HfZrPdS6 (P1)

HfZrPdS6 was built from Ti2PdS6 (P-1) by replacing Ti by Zr, then replacing 50% of the Zr by Hf in an ordered pattern.

How was it computed?
VASP relaxed the cell in PBEsol, with PBE PAW potentials (S, Zr_sv, Pd, Hf_pv), a 450 eV cutoff, Gaussian smearing of 0.02 eV. That geometry also served for the hybrid HSE06 (Quantum ESPRESSO). A copy was also relaxed with the machine-learned potential PET-MAD-S 1.6.

Computing times, on virtual CPUs of a shared Intel Xeon server
Method | k-points | One run
PBEsol (VASP) | 8×5×3 | not given
r2SCAN (Quantum ESPRESSO) | 8×5×3 | 4.3 min on 12 CPUs
MS1 (VASP) | 8×5×3 | not given
HSE06 (Quantum ESPRESSO) | 5×3×2 | 10 min on 16 CPUs
PBE0 (VASP) | 5×3×2 | not given
PET-MAD-S 1.6 | n/a | under 1 s on 1 CPU
One run is the wall time to compute the 9-atom cell from scratch, at fixed geometry with those k-points, plus any analysis of its bands, orbitals and charges, which differs between methods.

The HSE06 k-mesh misses a band edge, which was reached by a step of 0.17 eV along the PBEsol bands. The formation energy's elemental references include the S8 molecule.

Where are the atoms?
The crystal is triclinic, P1 (No. 1), with a = 3.416 Å, b = 5.818 Å, c = 9.827 Å, α = 101.7°, β = 96.8°, γ = 105.4°. Its sites are S (0.039, 0.827, 0.458), (0.964, 0.172, 0.546), (0.119, 0.320, 0.887), (0.879, 0.680, 0.110), (0.181, 0.251, 0.232), (0.819, 0.751, 0.767); Hf (0.444, 0.063, 0.730); Zr (0.555, 0.935, 0.270); Pd (0.999, 0.001, 0.000).

What is known of its stability?
At 0 K, PET-MAD-S 1.6 finds no imaginary vibration in a supercell of 72 atoms.

What does the calculation predict?
Method | Band gap (eV) | Formation energy (eV/atom) | Volume per atom (Å³) | Bulk modulus (GPa)
PBEsol | 0.58 | −1.083 | 20.14 | n/a
HSE06 | 1.34 | n/a | n/a | n/a
PET-MAD-S 1.6 | n/a | −1.232 | 22.10 | 28

In PBEsol the gap is indirect; the valence edge is mainly S p and Pd d; the conduction edge is mainly Zr d and Hf d. PBE0 typically makes a semiconductor's gap 0.5 eV too wide. The hybrid PBE0 in the program VASP disagrees on the band gap, giving 2.07 eV.